BaPtGe2 (R-3m)

BaPtGe2 was derived from BaNiGe2 (R-3m) by replacing Ni by Pt.

Method
We optimised the atoms and lattice with plane-wave r2SCAN in VASP, keeping the symmetry. We then ran the hybrid HSE06 (VASP) on the result. For comparison we relaxed it with PBEsol (Quantum ESPRESSO) and the machine-learned potential MACE-MPA-0.

Computing times, on virtual CPUs of a shared Intel Xeon server
Method | k-points | One run
r2SCAN (VASP) | 10×10×10 | not given
r2SCAN (GPAW) | 10×10×10 | 3.2 min on 8 CPUs
PBEsol (Quantum ESPRESSO) | 10×10×10 | not given
rSCAN (VASP) | 10×10×10 | not given
TM (VASP) | 10×10×10 | not given
HSE06 (VASP) | 8×8×8 | not given
MACE-MPA-0 | n/a | under 1 s on 1 CPU
One run is the wall time to compute the 4-atom cell from scratch, at fixed geometry with those k-points, plus any analysis of its bands, orbitals and charges, which differs between methods. HSE06 (VASP) takes its exact exchange from every second k-point along each axis.

The Fermi velocity is from interpolated bands, which at times puts it 10 to 20% too low. HSE06 tends to make a metal's bands too wide and its moments too large, so a GGA is often nearer to measurement. The density of states is a broadened average over interpolated bands, and can be 20% or more from the value at the Fermi level itself.

Properties
Property | r2SCAN | HSE06 | PBEsol | MACE-MPA-0
Formation energy (eV/atom) | −0.765 | n/a | −0.732 | −0.707
Volume per atom (Å³) | 23.64 | n/a | 22.98 | 24.26
Bulk modulus (GPa) | n/a | n/a | n/a | 67
Density of states at E_F (states/eV per atom) | 0.35 | 0.28 | 0.38 | n/a
Mean Fermi velocity (10⁵ m/s) | 6.3 | 8.1 | 5.8 | n/a

It has no band gap in r2SCAN, and the states at the Fermi level are mainly Ge p and Pt d. It has none in HSE06 either.

Stability
At 0 K, MACE-MPA-0 finds no imaginary vibration in a supercell of 32 atoms.

Structure
{"space_group": "R-3m (No. 166, hexagonal axes)", "abc_angstrom": [4.274, 4.274, 17.926], "angles": [90, 90, 120], "sites": [["Pt", "3b", 0, 0, 0.5], ["Ge", "6c", 0, 0, 0.2103], ["Ba", "3a", 0, 0, 0]]}